Relaxed structures: HfZr2TiN4

Films of HfZr2TiN4 with (110) faces were cut to different thicknesses. Each has the bulk's composition, and bare surfaces. The in-plane lattice was held at the bulk's, and all atoms relaxed.

HfZr2TiN4 (P4mm), relaxed in r2SCAN:
{"group": "P4mm", "cell": {"a": 3.187, "c": 8.977}, "sites": [["Hf", "1a", 0, 0, 0.0091], ["N", "1a", 0, 0, 0.2473], ["N", "1a", 0, 0, 0.7536], ["N", "1b", 0.5, 0.5, 0.0069], ["N", "1b", 0.5, 0.5, 0.4923], ["Ti", "1b", 0.5, 0.5, 0.2519], ["Zr", "1a", 0, 0, 0.4908], ["Zr", "1b", 0.5, 0.5, 0.7481]]}

HfZr2TiN4 (P4mm), relaxed in PBEsol:
{"group": "P4mm", "cell": {"a": 3.166, "c": 8.912}, "sites": [["Hf", "1a", 0, 0, 0.008], ["N", "1a", 0, 0, 0.2478], ["N", "1a", 0, 0, 0.7528], ["N", "1b", 0.5, 0.5, 0.0074], ["N", "1b", 0.5, 0.5, 0.492], ["Ti", "1b", 0.5, 0.5, 0.2515], ["Zr", "1a", 0, 0, 0.4919], ["Zr", "1b", 0.5, 0.5, 0.7485]]}

The (110) surface of HfZr2TiN4 (P4mm), 4.5 Å film, relaxed in r2SCAN:
16
Lattice="8.9767 0 0 0 4.507 0 0 0 15.2386" pbc="T T F"
N 4.57 0 6.407
N 2.194 2.254 6.442
Zr 4.549 2.254 6.542
N 6.763 2.254 6.479
Hf 8.916 2.254 6.54
Zr 2.314 0 6.552
N 8.915 0 6.591
Ti 6.663 0 6.674
Ti 6.663 2.254 8.565
N 8.915 2.254 8.648
Zr 4.549 0 8.697
Hf 8.916 0 8.699
Zr 2.314 2.254 8.687
N 2.194 0 8.797
N 6.763 0 8.76
N 4.57 2.254 8.832

The (110) surface of HfZr2TiN4 (P4mm), 4.5 Å film, relaxed in PBEsol:
16
Lattice="8.9116 0 0 0 4.4771 0 0 0 15.2386" pbc="T T F"
N 2.195 2.239 6.434
N 4.536 0 6.452
N 8.843 0 6.544
N 6.705 2.239 6.503
Zr 2.259 0 6.563
Zr 4.505 2.239 6.553
Hf 8.864 2.239 6.558
Ti 6.651 0 6.675
Ti 6.651 2.239 8.564
Zr 4.505 0 8.686
N 6.705 0 8.735
Hf 8.864 0 8.68
Zr 2.259 2.239 8.676
N 8.843 2.239 8.695
N 2.195 0 8.805
N 4.536 2.239 8.787

The (110) surface of HfZr2TiN4 (P4mm), 6.7 Å film, relaxed in r2SCAN:
24
Lattice="8.9767 0 0 0 4.507 0 0 0 17.4773" pbc="T T F"
N 4.559 0 6.391
N 2.197 2.254 6.373
N 8.914 0 6.457
N 6.764 2.254 6.495
Zr 2.263 0 6.567
Zr 4.594 2.254 6.589
Hf 8.887 2.254 6.616
Ti 6.711 0 6.746
N 2.215 0 8.739
Zr 4.491 0 8.739
N 6.746 0 8.739
Hf 8.961 0 8.739
Zr 2.261 2.254 8.739
N 4.574 2.254 8.739
Ti 6.72 2.254 8.739
N 8.905 2.254 8.739
Ti 6.711 0 10.732
Zr 2.263 0 10.911
Zr 4.594 2.254 10.888
Hf 8.887 2.254 10.861
N 8.914 0 11.021
N 6.764 2.254 10.983
N 4.559 0 11.086
N 2.197 2.254 11.104

The (110) surface of HfZr2TiN4 (P4mm), 6.7 Å film, relaxed in PBEsol:
24
Lattice="8.9116 0 0 0 4.4771 0 0 0 17.4773" pbc="T T F"
N 4.528 0 6.409
N 2.192 2.239 6.381
N 8.845 0 6.46
N 6.71 2.239 6.516
Zr 2.242 0 6.581
Zr 4.543 2.239 6.604
Hf 8.834 2.239 6.629
Ti 6.667 0 6.754
N 2.207 0 8.739
Zr 4.468 0 8.739
N 6.695 0 8.739
Hf 8.891 0 8.739
Zr 2.241 2.239 8.739
N 4.535 2.239 8.739
Ti 6.671 2.239 8.739
N 8.84 2.239 8.739
Ti 6.667 0 10.723
Hf 8.834 2.239 10.849
Zr 2.242 0 10.896
Zr 4.543 2.239 10.874
N 8.845 0 11.017
N 6.71 2.239 10.961
N 4.528 0 11.069
N 2.192 2.239 11.096

The (110) surface of HfZr2TiN4 (P4mm), 9.0 Å film, relaxed in r2SCAN:
32
Lattice="8.9767 0 0 0 4.507 0 0 0 19.7159" pbc="T T F"
N 4.56 0 6.417
N 2.207 2.254 6.408
Zr 2.258 0 6.537
N 8.905 0 6.487
N 6.756 2.254 6.55
Zr 4.59 2.254 6.555
Hf 8.882 2.254 6.6
Ti 6.716 0 6.766
N 2.217 0 8.622
N 4.573 2.254 8.642
N 6.751 0 8.744
N 8.909 2.254 8.662
Zr 4.518 0 8.772
Hf 8.945 0 8.784
Zr 2.256 2.254 8.805
Ti 6.725 2.254 8.875
Ti 6.725 0 10.841
Zr 2.256 0 10.911
Zr 4.518 2.254 10.943
Hf 8.945 2.254 10.932
N 6.751 2.254 10.972
N 4.573 0 11.074
N 8.909 0 11.054
N 2.217 2.254 11.094
Ti 6.716 2.254 12.95
Hf 8.882 0 13.116
Zr 4.59 0 13.161
N 6.756 0 13.166
Zr 2.258 2.254 13.179
N 8.905 2.254 13.229
N 2.207 0 13.308
N 4.56 2.254 13.299

The (110) surface of HfZr2TiN4 (P4mm), 9.0 Å film, relaxed in PBEsol:
32
Lattice="8.9116 0 0 0 4.4771 0 0 0 19.7159" pbc="T T F"
N 4.533 0 6.43
N 2.197 2.239 6.422
N 8.836 0 6.493
Zr 2.242 0 6.564
Zr 4.54 2.239 6.582
N 6.702 2.239 6.592
Hf 8.83 2.239 6.622
Ti 6.667 0 6.779
N 2.209 0 8.678
N 4.534 2.239 8.682
N 8.843 2.239 8.688
Zr 4.489 0 8.763
N 6.7 0 8.758
Hf 8.879 0 8.782
Zr 2.24 2.239 8.779
Ti 6.674 2.239 8.86
Zr 2.24 0 10.937
Ti 6.674 0 10.856
Hf 8.879 2.239 10.934
N 4.534 0 11.034
N 8.843 0 11.028
N 2.209 2.239 11.038
Zr 4.489 2.239 10.953
N 6.7 2.239 10.958
Ti 6.667 2.239 12.937
Zr 4.54 0 13.134
N 6.702 0 13.124
Hf 8.83 0 13.094
Zr 2.242 2.239 13.152
N 8.836 2.239 13.223
N 2.197 0 13.294
N 4.533 2.239 13.286

The (110) surface of HfZr2TiN4 (P4mm), 11.2 Å film, relaxed in r2SCAN:
40
Lattice="8.9767 0 0 0 4.507 0 0 0 21.9545" pbc="T T F"
N 2.189 2.254 6.334
N 4.578 0 6.379
Zr 2.249 0 6.525
N 8.892 0 6.485
Zr 4.581 2.254 6.549
N 6.764 2.254 6.523
Hf 8.892 2.254 6.601
Ti 6.721 0 6.749
N 2.215 0 8.706
Zr 4.524 0 8.719
Zr 2.292 2.254 8.689
N 4.566 2.254 8.72
Ti 6.686 2.254 8.746
N 8.915 2.254 8.723
N 6.754 0 8.804
Hf 8.935 0 8.763
Zr 2.256 0 10.977
N 4.562 0 10.977
Ti 6.729 0 10.977
N 8.917 0 10.977
N 2.21 2.254 10.977
Zr 4.572 2.254 10.977
N 6.763 2.254 10.977
Hf 8.9 2.254 10.977
N 2.215 0 13.248
Zr 4.524 0 13.235
N 6.754 0 13.151
Hf 8.935 0 13.191
N 4.566 2.254 13.235
Ti 6.686 2.254 13.209
N 8.915 2.254 13.231
Zr 2.292 2.254 13.266
Ti 6.721 0 15.205
Zr 2.249 0 15.429
Zr 4.581 2.254 15.405
N 6.764 2.254 15.432
Hf 8.892 2.254 15.353
N 8.892 0 15.469
N 4.578 0 15.575
N 2.189 2.254 15.62

The (110) surface of HfZr2TiN4 (P4mm), 11.2 Å film, relaxed in PBEsol:
40
Lattice="8.9116 0 0 0 4.4771 0 0 0 21.9545" pbc="T T F"
N 4.546 0 6.42
N 2.188 2.239 6.363
N 8.824 0 6.496
Zr 2.229 0 6.554
Zr 4.537 2.239 6.582
N 6.708 2.239 6.564
Hf 8.836 2.239 6.629
Ti 6.678 0 6.779
N 2.207 0 8.719
Zr 4.491 0 8.74
Zr 2.261 2.239 8.711
N 4.53 2.239 8.73
N 8.847 2.239 8.739
N 6.7 0 8.816
Hf 8.874 0 8.774
Ti 6.651 2.239 8.777
Zr 2.237 0 10.977
N 4.53 0 10.977
Ti 6.679 0 10.977
N 8.847 0 10.977
N 2.203 2.239 10.977
Zr 4.525 2.239 10.977
N 6.707 2.239 10.977
Hf 8.847 2.239 10.977
N 6.7 0 13.139
N 2.207 0 13.236
Zr 4.491 0 13.214
Hf 8.874 0 13.18
Zr 2.261 2.239 13.243
N 4.53 2.239 13.224
Ti 6.651 2.239 13.178
N 8.847 2.239 13.215
Ti 6.678 0 15.176
Hf 8.836 2.239 15.326
Zr 2.229 0 15.401
Zr 4.537 2.239 15.372
N 6.708 2.239 15.391
N 4.546 0 15.535
N 8.824 0 15.458
N 2.188 2.239 15.591
